Computed properties of W2VSi2Ge (Cmmm)

This crystal was built from Ti2VSi2Ge (Amm2; itself made from TiSi by substitution) by replacing Ti by W.

Our DFT code relaxed the cell in r2SCAN, with our DFT code's soft PAW datasets, plane waves to 500 eV, Gaussian smearing of 0.1 eV. A copy was also relaxed with PBEsol (our DFT code).

Computing times, on virtual CPUs of a shared Intel Xeon server
Method | k-points | One run
r2SCAN (our DFT code) | 4×15×15 | 2.6 min on 1 CPU
r2SCAN (VASP) | 4×15×15 | not given
PBEsol (our DFT code) | 4×15×15 | 57 s on 1 CPU
LAK (VASP) | 4×15×15 | not given
HSE06 (our DFT code) | 3×12×12 | 80 s on 4 CPUs
HSE03 (our DFT code) | 3×12×12 | 74 s on 4 CPUs
RPA@r2SCAN (VASP) | n/a | not given
PBEsol+DMFT (w2dynamics) | 14×14×4 | not given
One run is the wall time to compute the 6-atom cell from scratch, at fixed geometry with those k-points, plus any analysis of its bands, orbitals and charges, which differs between methods. The RPA's time for a cell covers about twenty starts of its program, on the primitive cell and several k-meshes, which count as one run. DMFT's k-points and times are for primitive cells, which can have fewer atoms, and one run covers its bands and all the iterations of its loop.

A machine-learned potential finds that this structure, once disturbed, distorts and gains at least 148 meV per atom. The plasma energy is the unscreened one, from the bands' slopes on the Fermi surface, which was sampled on a fine grid of its own, and not on the k-mesh. It is not the plasmon's energy, which is shifted by transitions between bands. Among metals that have been measured, Drude fits to optical data mostly come within 10% of such values for simple and noble metals. They are up to about 40% lower for transition metals and their compounds, and lower still for strongly correlated ones. The mean over directions is a root mean square. Spin-orbit coupling can matter with W: in tests on metals with 5d elements, it lowered the plasma energy by 5% typically and 17% at most. The product ρλ of resistivity and mean free path follows from the Fermi surface alone, which was sampled on a fine grid of its own, and not on the k-mesh. It assumes one mean free path λ for all electrons, and gives neither ρ nor λ by itself. The smaller it is, the less resistivity a thin film's or wire's surfaces add. As a guide to real films it is rough: among metals that have been measured, fits to resistivity against thickness match it for some, and are larger for most, at times tenfold. The mean over directions is a harmonic one. Spin-orbit coupling can matter with W: in tests on W and Pt, it raised ρλ by 10 to 25%.

The crystal is orthorhombic, Cmmm (No. 65), with a = 3.286 Å, b = 4.469 Å, c = 11.644 Å. Its sites are Si 4k (0, 0, 0.1554); W 4l (0, 1/2, 0.3213); V 2b (0, 1/2, 0); Ge 2d (0, 0, 1/2).

Property | r2SCAN | PBEsol
Formation energy (eV/atom) | 0.180 | 0.058
Volume per atom (Å³) | 14.25 | 14.14
Drude plasma energy (mean over directions), in eV | 6.52 | 6.47
Resistivity times mean free path, ρλ (mean over directions), in 10⁻¹⁶ Ω m² | 7.51 | 7.38

It has no band gap in r2SCAN, and the states at the Fermi level are mainly W d and V d. It has none in HSE06 or HSE03 either. Dynamical mean-field theory (PBEsol+DMFT in w2dynamics; U = 4.9 eV and J = 0.64 eV on V d) describes the paramagnet at 600 K. Such results depend on U and J. The paramagnet is a Fermi liquid. It has a mass enhancement of 1.1 and no large unscreened d moment.

At 0 K, PBEsol finds it unstable, with imaginary vibration at the zone centre (down to 122i cm⁻¹). In r2SCAN it is unstable against its elements. The RPA's numerical error is about 5 meV per atom in a crystal with a clear gap and 15 in one without, or at times three times that, so it doesn't resolve smaller differences. In RPA@r2SCAN (VASP), at the r2SCAN geometry, this crystal's formation energy from the elements is 0.185 eV/atom.